Relaxed structures: MgCd2SSe2

In MgCd2SSe2, every Cd atom was replaced by Zn, Hg or Pb. Each began in the structure of MgCd2SSe2, and the atoms and the lattice relaxed within its symmetry.

MgCd2SSe2 (P3m1), relaxed in TPSS (VASP):
{"group": "P3m1", "cell": {"a": 3.93, "c": 9.658}, "sites": [["Cd", "1a", 0, 0, 0.9886], ["Cd", "1c", "2/3", "1/3", 0.3384], ["Mg", "1b", "1/3", "2/3", 0.6767], ["S", "1c", "2/3", "1/3", 0.8217], ["Se", "1a", 0, 0, 0.5131], ["Se", "1b", "1/3", "2/3", 0.1615]]}

MgCd2SSe2 (P3m1), relaxed in B3LYP (VASP):
{"group": "P3m1", "cell": {"a": 3.974, "c": 9.765}, "sites": [["Cd", "1a", 0, 0, 0.9891], ["Cd", "1c", "2/3", "1/3", 0.3395], ["Mg", "1b", "1/3", "2/3", 0.6767], ["S", "1c", "2/3", "1/3", 0.8202], ["Se", "1a", 0, 0, 0.5134], ["Se", "1b", "1/3", "2/3", 0.1611]]}

MgCd2SSe2 (P3m1), relaxed in WC (SIESTA):
{"group": "P3m1", "cell": {"a": 3.897, "c": 9.499}, "sites": [["Cd", "1a", 0, 0, 0.9881], ["Cd", "1c", "2/3", "1/3", 0.3367], ["Mg", "1b", "1/3", "2/3", 0.6766], ["S", "1c", "2/3", "1/3", 0.8265], ["Se", "1a", 0, 0, 0.5101], ["Se", "1b", "1/3", "2/3", 0.1619]]}

MgZn2SSe2 (P3m1), unstable to distortion according to a learned potential, relaxed in WC (SIESTA):
{"group": "P3m1", "cell": {"a": 3.718, "c": 9.102}, "sites": [["Mg", "1b", "1/3", "2/3", 0.6774], ["S", "1c", "2/3", "1/3", 0.8424], ["Se", "1a", 0, 0, 0.493], ["Se", "1b", "1/3", "2/3", 0.1619], ["Zn", "1a", 0, 0, 0.9943], ["Zn", "1c", "2/3", "1/3", 0.331]]}

MgHg2SSe2 (P3m1), unstable to distortion according to a learned potential, relaxed in WC (SIESTA):
{"group": "P3m1", "cell": {"a": 3.909, "c": 9.563}, "sites": [["Hg", "1a", 0, 0, 0.9877], ["Hg", "1c", "2/3", "1/3", 0.3376], ["Mg", "1b", "1/3", "2/3", 0.6788], ["S", "1c", "2/3", "1/3", 0.8222], ["Se", "1a", 0, 0, 0.512], ["Se", "1b", "1/3", "2/3", 0.1616]]}

MgPb2SSe2 (P3m1), relaxed in PBEsol (VASP):
{"group": "P3m1", "cell": {"a": 4.095, "c": 10.226}, "sites": [["Mg", "1b", "1/3", "2/3", 0.6773], ["Pb", "1a", 0, 0, 0.982], ["Pb", "1c", "2/3", "1/3", 0.3463], ["S", "1c", "2/3", "1/3", 0.8028], ["Se", "1a", 0, 0, 0.5303], ["Se", "1b", "1/3", "2/3", 0.1613]]}

MgPb2SSe2 (P3m1), relaxed in TPSS (VASP):
{"group": "P3m1", "cell": {"a": 4.128, "c": 10.372}, "sites": [["Mg", "1b", "1/3", "2/3", 0.6772], ["Pb", "1a", 0, 0, 0.9815], ["Pb", "1c", "2/3", "1/3", 0.3467], ["S", "1c", "2/3", "1/3", 0.8024], ["Se", "1a", 0, 0, 0.5309], ["Se", "1b", "1/3", "2/3", 0.1612]]}

MgPb2SSe2 (P3m1), relaxed in B3LYP (VASP) (doubtful: this method may have relaxed the cell to another structure than the given one):
{"group": "P3m1", "cell": {"a": 4.188, "c": 10.845}, "sites": [["Mg", "1b", "1/3", "2/3", 0.6955], ["Pb", "1a", 0, 0, 0.9942], ["Pb", "1c", "2/3", "1/3", 0.358], ["S", "1c", "2/3", "1/3", 0.7862], ["Se", "1a", 0, 0, 0.516], ["Se", "1b", "1/3", "2/3", 0.1501]]}

MgPb2SSe2 (P3m1), relaxed in WC (SIESTA):
{"group": "P3m1", "cell": {"a": 4.129, "c": 10.25}, "sites": [["Mg", "1b", "1/3", "2/3", 0.6768], ["Pb", "1a", 0, 0, 0.9815], ["Pb", "1c", "2/3", "1/3", 0.3459], ["S", "1c", "2/3", "1/3", 0.8034], ["Se", "1a", 0, 0, 0.5308], ["Se", "1b", "1/3", "2/3", 0.1616]]}

MgZn2SSe2 (P3m1), held on the lattice of MgCd2SSe2, relaxed in r2SCAN (VASP):
{"group": "P3m1", "cell": {"a": 3.915, "c": 9.613}, "sites": [["Mg", "1b", "1/3", "2/3", 0.7093], ["S", "1c", "2/3", "1/3", 0.8019], ["Se", "1a", 0, 0, 0.464], ["Se", "1b", "1/3", "2/3", 0.1276], ["Zn", "1a", 0, 0, 0.0302], ["Zn", "1c", "2/3", "1/3", 0.3669]]}

MgZn2SSe2 (P3m1), held on the lattice of MgCd2SSe2, relaxed in PBEsol (VASP):
{"group": "P3m1", "cell": {"a": 3.888, "c": 9.526}, "sites": [["Mg", "1b", "1/3", "2/3", 0.7015], ["S", "1c", "2/3", "1/3", 0.814], ["Se", "1a", 0, 0, 0.4707], ["Se", "1b", "1/3", "2/3", 0.1366], ["Zn", "1a", 0, 0, 0.021], ["Zn", "1c", "2/3", "1/3", 0.3562]]}

MgZn2SSe2 (P3m1), held on the lattice of MgCd2SSe2, relaxed in WC (SIESTA):
{"group": "P3m1", "cell": {"a": 3.898, "c": 9.499}, "sites": [["Mg", "1b", "1/3", "2/3", 0.6907], ["S", "1c", "2/3", "1/3", 0.8311], ["Se", "1a", 0, 0, 0.4777], ["Se", "1b", "1/3", "2/3", 0.1482], ["Zn", "1a", 0, 0, 0.0088], ["Zn", "1c", "2/3", "1/3", 0.3436]]}
